Relaxed structures: SrIrRhO6

In SrIrRhO6, every Sr atom was replaced by Ca or Ba. Each began in the structure of SrIrRhO6, and the atoms and the lattice relaxed within its symmetry.

SrIrRhO6 (P-31m), spin-polarized, relaxed in PBEsol (VASP):
{"group": "P-31m", "cell": {"a": 5.249, "c": 10.297}, "sites": [["Ir", "2d", "1/3", "2/3", 0.5], ["O", "6k", 0, 0.3795, 0.6023], ["O", "6k", 0, 0.3882, 0.1031], ["Rh", "2c", "1/3", "2/3", 0], ["Sr", "2e", 0, 0, 0.2409]]}

SrIrRhO6 (P-31m), spin-polarized, relaxed in SOGGA (VASP):
{"group": "P-31m", "cell": {"a": 5.237, "c": 10.293}, "sites": [["Ir", "2d", "1/3", "2/3", 0.5], ["O", "6k", 0, 0.3794, 0.6023], ["O", "6k", 0, 0.3885, 0.1031], ["Rh", "2c", "1/3", "2/3", 0], ["Sr", "2e", 0, 0, 0.2407]]}

CaIrRhO6 (P-31m), spin-polarized, relaxed in SOGGA (VASP):
{"group": "P-31m", "cell": {"a": 5.199, "c": 9.638}, "sites": [["Ca", "2e", 0, 0, 0.2407], ["Ir", "2d", "1/3", "2/3", 0.5], ["O", "6k", 0, 0.3716, 0.6086], ["O", "6k", 0, 0.3726, 0.1077], ["Rh", "2c", "1/3", "2/3", 0]]}

BaIrRhO6 (P-31m), spin-polarized, relaxed in SOGGA (VASP):
{"group": "P-31m", "cell": {"a": 5.269, "c": 10.923}, "sites": [["Ba", "2e", 0, 0, 0.2402], ["Ir", "2d", "1/3", "2/3", 0.5], ["O", "6k", 0, 0.3906, 0.5977], ["O", "6k", 0, 0.3959, 0.0982], ["Rh", "2c", "1/3", "2/3", 0]]}

CaIrRhO6 (P-31m), held on the lattice of SrIrRhO6, spin-polarized, relaxed in SOGGA (VASP):
{"group": "P-31m", "cell": {"a": 5.237, "c": 10.294}, "sites": [["Ca", "2e", 0, 0, 0.2345], ["Ir", "2d", "1/3", "2/3", 0.5], ["O", "6k", 0, 0.371, 0.1013], ["O", "6k", 0, 0.3743, 0.602], ["Rh", "2c", "1/3", "2/3", 0]]}
